Relaxed structures: TiMo3Se5Te3

One point defect at a time was put into TiMo3Se5Te3: Mo vacancy (site 1 of 3); Se interstitial. The perfect cell has 24 atoms. Its lattice was held, and the atoms relaxed.

TiMo3Se5Te3 (P1), relaxed in r2SCAN+rVV10:
24
Lattice="0 6.6771 0 1.2857 3.3386 -5.8686 -12.769 -1.6693 -5.6918" pbc="T T T"
Mo -8.438 3.338 -9.894
Mo -8.438 6.677 -9.894
Se -10.22 1.669 -9.215
Se -10.22 5.008 -9.215
Te -6.86 5.008 -8.464
Te -6.86 8.346 -8.464
Mo -9.105 1.669 -6.901
Mo -9.105 5.008 -6.901
Se -10.913 0 -6.288
Se -10.913 3.338 -6.288
Se -3.835 1.669 -5.974
Se -3.835 5.008 -5.974
Se -7.715 3.338 -5.596
Se -7.715 6.677 -5.596
Se -0.594 5.008 -5.27
Se -0.594 8.346 -5.27
Mo -2.408 3.338 -4.722
Mo -2.408 6.677 -4.722
Te -4.695 0 -3.131
Te -4.695 3.339 -3.131
Te -1.012 3.339 -2.316
Te -1.012 6.677 -2.316
Ti -3.104 1.671 -1.591
Ti -3.104 5.009 -1.591

TiMo3Se5Te3 (P1), relaxed in rVV10:
24
Lattice="0 6.7708 0 1.3102 3.3854 -5.9567 -12.8086 -1.6927 -5.7327" pbc="T T T"
Mo -8.447 3.385 -9.999
Mo -8.447 6.771 -9.999
Se -10.261 1.692 -9.312
Se -10.261 5.078 -9.312
Te -6.842 5.078 -8.543
Te -6.842 8.463 -8.543
Mo -9.127 1.692 -6.96
Mo -9.127 5.078 -6.96
Se -10.967 0 -6.339
Se -10.967 3.385 -6.339
Se -3.859 1.693 -6.069
Se -3.859 5.078 -6.069
Se -7.711 3.385 -5.633
Se -7.711 6.771 -5.633
Se -0.549 5.078 -5.348
Se -0.549 8.464 -5.348
Mo -2.4 3.385 -4.799
Mo -2.4 6.771 -4.799
Te -4.723 0 -3.181
Te -4.723 3.386 -3.181
Te -0.991 3.386 -2.35
Te -0.991 6.771 -2.35
Ti -3.114 1.694 -1.603
Ti -3.114 5.079 -1.603

A neutral Mo vacancy (site 1 of 3) in TiMo3Se5Te3 (P1), 24-atom cell, relaxed in r2SCAN+rVV10:
23
Lattice="0 6.6771 0 1.2857 3.3386 -5.8686 -12.769 -1.6693 -5.6918" pbc="T T T"
Mo -8.559 6.677 -9.79
Se -10.184 1.769 -9.164
Se -10.192 4.919 -9.162
Te -6.914 1.773 -8.425
Te -6.915 4.894 -8.437
Mo -9.196 1.691 -6.878
Mo -9.192 4.994 -6.881
Se -10.85 0.004 -6.205
Se -11.005 3.344 -6.19
Se -3.806 1.672 -6.002
Se -3.808 5 -6.004
Se -7.585 6.681 -5.853
Se -7.839 3.343 -5.503
Se -0.564 5.004 -5.3
Se -0.561 8.345 -5.296
Mo -2.38 6.674 -4.756
Mo -2.378 3.336 -4.748
Te -4.667 -0.004 -3.166
Te -4.682 3.337 -3.158
Te -0.97 6.677 -2.354
Te -0.964 3.335 -2.348
Ti -3.078 1.674 -1.608
Ti -3.071 5.003 -1.611

A neutral Mo vacancy (site 1 of 3) in TiMo3Se5Te3 (P1), 24-atom cell, relaxed in rVV10:
23
Lattice="0 6.7708 0 1.3102 3.3854 -5.9567 -12.8086 -1.6927 -5.7327" pbc="T T T"
Mo -8.563 6.772 -9.893
Se -10.223 1.79 -9.245
Se -10.225 4.988 -9.244
Te -6.888 1.783 -8.494
Te -6.888 4.99 -8.494
Mo -9.215 1.708 -6.915
Mo -9.215 5.067 -6.915
Se -10.914 0.002 -6.233
Se -11.059 3.388 -6.236
Se -3.828 1.697 -6.113
Se -3.83 5.07 -6.115
Se -7.607 6.773 -5.824
Se -7.828 3.388 -5.532
Se -0.523 5.075 -5.396
Se -0.519 8.462 -5.393
Mo -2.371 3.383 -4.836
Mo -2.374 6.768 -4.847
Te -4.697 -0.003 -3.23
Te -4.712 3.384 -3.224
Te -0.94 3.382 -2.397
Te -0.947 6.771 -2.405
Ti -3.087 1.698 -1.644
Ti -3.082 5.07 -1.646

A neutral Se interstitial in TiMo3Se5Te3 (P1), 24-atom cell, relaxed in r2SCAN+rVV10:
25
Lattice="0 6.6771 0 1.2857 3.3386 -5.8686 -12.769 -1.6693 -5.6918" pbc="T T T"
Mo -8.752 3.46 -9.995
Mo -8.781 6.771 -9.966
Se -10.526 1.783 -9.336
Se -10.562 5.105 -9.334
Se -7.403 5.121 -8.672
Te -7.131 1.776 -8.583
Mo -9.411 1.755 -7.039
Mo -9.402 5.115 -7.049
Se -11.199 0.089 -6.399
Se -11.188 3.441 -6.391
Te -5.672 4.632 -6.17
Se -3.259 5.058 -6.065
Se -3.66 8.37 -6.066
Se -8.043 0.118 -5.704
Se -8.13 3.397 -5.677
Se -0.47 5.041 -5.405
Se -0.407 8.372 -5.413
Mo -2.194 3.252 -4.723
Mo -2.205 6.826 -4.705
Te -4.594 0.039 -3.271
Te -4.605 3.352 -3.297
Te -0.872 3.411 -2.391
Te -0.871 6.669 -2.378
Ti -2.803 1.699 -1.978
Ti -2.996 5.048 -1.772

A neutral Se interstitial in TiMo3Se5Te3 (P1), 24-atom cell, relaxed in rVV10:
25
Lattice="0 6.7708 0 1.3102 3.3854 -5.9567 -12.8086 -1.6927 -5.7327" pbc="T T T"
Mo -8.764 3.462 -10.109
Mo -8.779 6.834 -10.087
Se -10.562 1.766 -9.435
Se -10.59 5.142 -9.436
Se -7.39 5.151 -8.797
Te -7.1 1.763 -8.668
Mo -9.418 1.747 -7.103
Mo -9.398 5.145 -7.113
Se -11.233 0.051 -6.461
Se -11.221 3.457 -6.451
Te -5.667 4.896 -6.349
Se -3.717 1.744 -6.146
Se -3.218 5.143 -6.142
Se -8.043 0.094 -5.733
Se -8.091 3.394 -5.71
Se -0.445 5.132 -5.47
Se -0.375 8.513 -5.478
Mo -2.202 3.3 -4.761
Mo -2.21 6.962 -4.752
Te -4.649 0.058 -3.317
Te -4.656 3.425 -3.324
Te -0.864 3.484 -2.402
Te -0.867 6.779 -2.395
Ti -2.823 1.748 -2.036
Ti -3.04 5.135 -1.759
